Orthorhombic CoPbSn2 from first principles

The starting structure is that of PdSn3 (Cmce), with Pd replaced by Co, and the Sn on one of its sites replaced by Pb.

VASP relaxed the atoms and the lattice in PBE, with PBE PAW potentials (Co, Sn_d, Pb_d), a 520 eV cutoff, Gaussian smearing of 0.1 eV and 5×5×4 k-points along the computed cell's own vectors. The spins are collinear and spin–orbit coupling is left out, so no moment has an orbital part. An atom's moment is the part within a sphere round it, so the atoms' moments needn't add up to the cell's.

Computing times, on virtual CPUs of a shared Intel Xeon server
Method | k-points | Work | Runs | Total CPU time
PBE (VASP) | 5×5×4 | 1 cell of 16 atoms, relaxed | 7 | 7.5 h
A total includes any relaxation, mostly from another method's geometry, and further runs for band edges, spin states, other properties or references, whose cells and meshes can differ.

The PBE formation energy is against the pure elements, each relaxed by the same method, and has no fitted corrections. In a test on known compounds, such values lay typically 0.05 eV per atom from measured enthalpies, and over 0.18 in one case of ten.

Net spin moment of the 16-atom cell: PBE gives 0.00 μB
Formation energy: PBE gives 0.106 eV/atom
Volume: PBE gives 22.41 Å³ per atom

In PBE the state given has no atom with a moment of 0.1 μB or more, and no gap or one of under 0.1 eV. Its spins started with sizes of 2.5 μB on Co. The crystal was first relaxed from a start with parallel spins, and two other patterns of signs were then tried at that geometry. Both ended with much the same moments as the first. An order that wasn't tried may lie lower. The relaxation kept the symmetry of the atoms and their starting spins. Any distortions of under 0.02 Å were then averaged out.

As the formation energy is positive, the crystal is unstable against its elements in this method.

The crystal is orthorhombic, Cmce (No. 64), with a = 17.469 Å, b = 6.389 Å, c = 6.425 Å. These and the sites are of the conventional cell, and the computed one has 16 atoms.

Element | Site | Position | Spin moment in PBE (μB)
Co | 8d | 0.0866, 0, 0 | 0.00
Sn | 16g | 0.1670, 0.3177, 0.1830 | 0.00
Pb | 8f | 0, 0.1711, 0.3292 | 0.00